Relaxed structures: Y5PtZn4

Films of Y5PtZn4 with (110) faces were cut to different thicknesses. Each has the bulk's composition, and bare surfaces. The in-plane lattice was held at the bulk's, and all atoms relaxed.

The (110) surface of Y5PtZn4 (P4/mmm), 5.0 Å film, relaxed in r2SCAN:
20
Lattice="17.6057 0 0 0 5.0325 0 0 0 15.4911" pbc="T T F"
Y 0 2.516 6.192
Y 3.464 2.516 6.431
Y 14.142 2.516 6.431
Y 7.127 2.516 6.474
Y 10.479 2.516 6.474
Zn 5.242 0 6.695
Zn 12.364 0 6.695
Zn 1.581 0 6.755
Pt 8.803 0 6.798
Zn 16.025 0 6.755
Zn 1.581 2.516 8.736
Pt 8.803 2.516 8.694
Zn 16.025 2.516 8.736
Zn 5.242 2.516 8.796
Zn 12.364 2.516 8.796
Y 7.127 0 9.017
Y 10.479 0 9.017
Y 3.464 0 9.061
Y 14.142 0 9.061
Y 0 0 9.299

The (110) surface of Y5PtZn4 (P4/mmm), 5.0 Å film, relaxed in PBEsol:
20
Lattice="17.3431 0 0 0 4.9822 0 0 0 15.4911" pbc="T T F"
Y 0 2.491 6.161
Y 3.379 2.491 6.444
Y 13.964 2.491 6.444
Y 7.008 2.491 6.485
Y 10.335 2.491 6.485
Zn 5.143 0 6.724
Zn 12.2 0 6.724
Zn 1.516 0 6.781
Pt 8.672 0 6.807
Zn 15.827 0 6.781
Zn 1.516 2.491 8.711
Pt 8.672 2.491 8.684
Zn 15.827 2.491 8.711
Zn 5.143 2.491 8.767
Zn 12.2 2.491 8.767
Y 3.379 0 9.047
Y 7.008 0 9.006
Y 10.335 0 9.006
Y 13.964 0 9.047
Y 0 0 9.33

The (110) surface of Y5PtZn4 (P4/mmm), 7.5 Å film, relaxed in r2SCAN:
30
Lattice="17.6057 0 0 0 5.0325 0 0 0 17.9822" pbc="T T F"
Y 0 2.516 6.475
Y 3.548 2.516 6.511
Y 7.138 2.516 6.509
Y 10.468 2.516 6.509
Y 14.058 2.516 6.511
Zn 1.773 0 6.566
Zn 5.265 0 6.552
Zn 12.341 0 6.552
Zn 15.833 0 6.566
Pt 8.803 0 6.716
Y 0 0 8.991
Y 3.56 0 8.991
Y 7.116 0 8.991
Y 10.49 0 8.991
Y 14.046 0 8.991
Zn 1.761 2.516 8.991
Zn 5.286 2.516 8.991
Pt 8.803 2.516 8.991
Zn 12.319 2.516 8.991
Zn 15.845 2.516 8.991
Pt 8.803 0 11.266
Zn 1.773 0 11.416
Zn 5.265 0 11.43
Zn 12.341 0 11.43
Zn 15.833 0 11.416
Y 0 2.516 11.508
Y 3.548 2.516 11.472
Y 7.138 2.516 11.474
Y 10.468 2.516 11.474
Y 14.058 2.516 11.472

The (110) surface of Y5PtZn4 (P4/mmm), 7.5 Å film, relaxed in PBEsol:
30
Lattice="17.3431 0 0 0 4.9822 0 0 0 17.9822" pbc="T T F"
Y 0 2.491 6.514
Y 7.033 2.491 6.52
Y 10.31 2.491 6.52
Zn 1.743 0 6.594
Zn 5.194 0 6.58
Zn 12.149 0 6.58
Zn 15.6 0 6.594
Y 3.499 2.491 6.553
Y 13.844 2.491 6.553
Pt 8.672 0 6.729
Y 0 0 8.991
Y 3.508 0 8.991
Y 7.002 0 8.991
Y 10.341 0 8.991
Y 13.835 0 8.991
Zn 1.737 2.491 8.991
Zn 5.224 2.491 8.991
Pt 8.672 2.491 8.991
Zn 12.119 2.491 8.991
Zn 15.606 2.491 8.991
Pt 8.672 0 11.253
Zn 1.743 0 11.389
Zn 5.194 0 11.402
Zn 12.149 0 11.402
Zn 15.6 0 11.389
Y 3.499 2.491 11.429
Y 13.844 2.491 11.429
Y 0 2.491 11.468
Y 7.033 2.491 11.463
Y 10.31 2.491 11.463
